Relaxed structures: NbWS2Se2

In NbWS2Se2, every W atom was replaced by Mo, Sn or Re. Each began in the structure of NbWS2Se2, and the atoms and the lattice relaxed within its symmetry.

NbReS2Se2 (P3m1), spin-polarized, unstable to distortion according to a learned potential, relaxed in PBE+D3(BJ) (GPAW):
{"group": "P3m1", "cell": {"a": 3.312, "c": 11.917}, "sites": [["Nb", "1b", "1/3", "2/3", 0.2587], ["Re", "1c", "2/3", "1/3", 0.7407], ["S", "1b", "1/3", "2/3", 0.6203], ["S", "1c", "2/3", "1/3", 0.3875], ["Se", "1b", "1/3", "2/3", 0.8795], ["Se", "1c", "2/3", "1/3", 0.1133]]}
